Relaxed structures: Ni2AuCu8

Films of Ni2AuCu8 with (001) faces were cut to different thicknesses. Each has the bulk's composition, and bare surfaces. Indices refer to the conventional cell of the ordered crystal (C2/m). The in-plane lattice was held at the bulk's, and all atoms relaxed.

Ni2AuCu8 (C2/m), relaxed in PBEsol:
{"group": "C2/m", "cell": {"a": 13.013, "b": 3.591, "c": 5.691, "beta": 105.13}, "sites": [["Au", "2a", 0, 0, 0], ["Cu", "4i", 0.0499, 0.5, 0.718], ["Cu", "4i", 0.0953, 0, 0.465], ["Cu", "4i", 0.1424, 0.5, 0.1951], ["Cu", "4i", 0.1862, 0, 0.91], ["Ni", "4i", 0.2288, 0.5, 0.6341]]}

The (001) surface of Ni2AuCu8 (C2/m), 5.5 Å film, relaxed in r2SCAN:
11
Lattice="3.6024 0 0 -1.8012 6.5382 0 0 0 18.1097" pbc="T T F"
Cu 1.801 4.44 6.594
Ni 1.801 2.014 7.196
Cu 0 6.097 7.438
Cu 0 3.445 7.935
Cu 0 1.048 8.504
Au 1.801 5.045 9.055
Cu 1.801 2.504 9.606
Cu 1.801 0.106 10.175
Cu 0 3.993 10.672
Ni 0 1.537 10.914
Cu 1.801 5.65 11.515

The (001) surface of Ni2AuCu8 (C2/m), 5.5 Å film, relaxed in PBEsol:
11
Lattice="3.5911 0 0 -1.7955 6.5067 0 0 0 18.1097" pbc="T T F"
Cu 1.796 4.425 6.603
Ni 1.796 2.009 7.202
Cu 0 6.066 7.449
Cu 0 3.435 7.951
Cu 0 1.041 8.504
Au 1.796 5.021 9.055
Cu 1.796 2.493 9.606
Cu 1.796 0.099 10.159
Cu 0 3.976 10.661
Ni 0 1.525 10.908
Cu 1.796 5.616 11.506

The (001) surface of Ni2AuCu8 (C2/m), 11.0 Å film, relaxed in r2SCAN:
22
Lattice="3.6024 0 0 -1.8012 6.5382 0 0 0 23.604" pbc="T T F"
Cu 1.801 4.419 6.568
Ni 1.801 2.001 7.205
Cu 0 6.093 7.421
Cu 0 3.447 7.917
Cu 0 1.046 8.516
Au 1.801 5.049 9.028
Cu 1.801 2.473 9.574
Cu 1.801 0.083 10.111
Cu 0 3.966 10.6
Ni 0 1.503 11.081
Cu 1.801 5.592 11.594
Cu 1.801 3.004 12.01
Ni 1.801 0.555 12.523
Cu 0 4.63 13.004
Cu 0 1.975 13.493
Cu 1.801 6.123 14.03
Au 1.801 3.547 14.576
Cu 1.801 1.012 15.088
Cu 0 5.15 15.687
Cu 0 2.503 16.183
Ni 0 0.057 16.399
Cu 1.801 4.177 17.036

The (001) surface of Ni2AuCu8 (C2/m), 11.0 Å film, relaxed in PBEsol:
22
Lattice="3.5911 0 0 -1.7955 6.5067 0 0 0 23.604" pbc="T T F"
Cu 1.796 4.414 6.591
Ni 1.796 2.003 7.219
Cu 0 6.069 7.443
Cu 0 3.443 7.943
Cu 0 1.045 8.527
Au 1.796 5.031 9.042
Cu 1.796 2.468 9.582
Cu 1.796 0.082 10.115
Cu 0 3.954 10.601
Ni 0 1.497 11.08
Cu 1.796 5.563 11.595
Cu 1.796 2.991 12.009
Ni 1.796 0.551 12.524
Cu 0 4.601 13.003
Cu 0 1.966 13.489
Cu 1.796 6.087 14.022
Au 1.796 3.524 14.562
Cu 1.796 1.003 15.077
Cu 0 5.112 15.661
Cu 0 2.486 16.161
Ni 0 0.045 16.385
Cu 1.796 4.141 17.013

The (001) surface of Ni2AuCu8 (C2/m), 16.5 Å film, relaxed in r2SCAN:
33
Lattice="3.6024 0 0 -1.8012 6.5382 0 0 0 29.0983" pbc="T T F"
Cu 1.801 4.42 6.561
Ni 1.801 1.996 7.191
Cu 0 6.09 7.414
Cu 0 3.443 7.906
Cu 0 1.044 8.502
Au 1.801 5.047 9.02
Cu 1.801 2.471 9.555
Cu 1.801 0.082 10.106
Cu 0 3.971 10.593
Ni 0 1.502 11.059
Cu 1.801 5.596 11.588
Cu 1.801 2.998 11.986
Ni 1.801 0.552 12.526
Cu 0 4.635 12.993
Cu 0 1.976 13.471
Cu 1.801 6.124 14.046
Au 1.801 3.551 14.549
Cu 1.801 0.979 15.052
Cu 0 5.127 15.628
Cu 0 2.467 16.106
Ni 0 0.013 16.572
Cu 1.801 4.105 17.112
Cu 1.801 1.507 17.51
Ni 0 5.601 18.039
Cu 0 3.132 18.505
Cu 0 0.483 18.993
Cu 1.801 4.631 19.543
Au 1.801 2.055 20.078
Cu 0 6.059 20.596
Cu 0 3.66 21.192
Cu 0 1.013 21.684
Ni 1.801 5.107 21.907
Cu 1.801 2.683 22.537

The (001) surface of Ni2AuCu8 (C2/m), 16.5 Å film, relaxed in PBEsol:
33
Lattice="3.5911 0 0 -1.7955 6.5067 0 0 0 29.0983" pbc="T T F"
Cu 1.796 4.422 6.597
Ni 1.796 2.007 7.218
Cu 0 6.074 7.449
Cu 0 3.448 7.946
Cu 0 1.051 8.526
Au 1.796 5.038 9.047
Cu 1.796 2.474 9.577
Cu 1.796 0.089 10.121
Cu 0 3.965 10.606
Ni 0 1.504 11.072
Cu 1.796 5.574 11.602
Cu 1.796 2.994 11.998
Ni 1.796 0.555 12.536
Cu 0 4.612 13.003
Cu 0 1.973 13.478
Cu 1.796 6.093 14.049
Au 1.796 3.534 14.549
Cu 1.796 0.975 15.049
Cu 0 5.096 15.62
Cu 0 2.456 16.095
Ni 0 0.007 16.562
Cu 1.796 4.075 17.1
Cu 1.796 1.494 17.497
Ni 0 5.565 18.026
Cu 0 3.103 18.492
Cu 0 0.472 18.977
Cu 1.796 4.594 19.521
Au 1.796 2.031 20.051
Cu 0 6.017 20.572
Cu 0 3.621 21.153
Cu 0 0.994 21.649
Ni 1.796 5.062 21.88
Cu 1.796 2.646 22.501
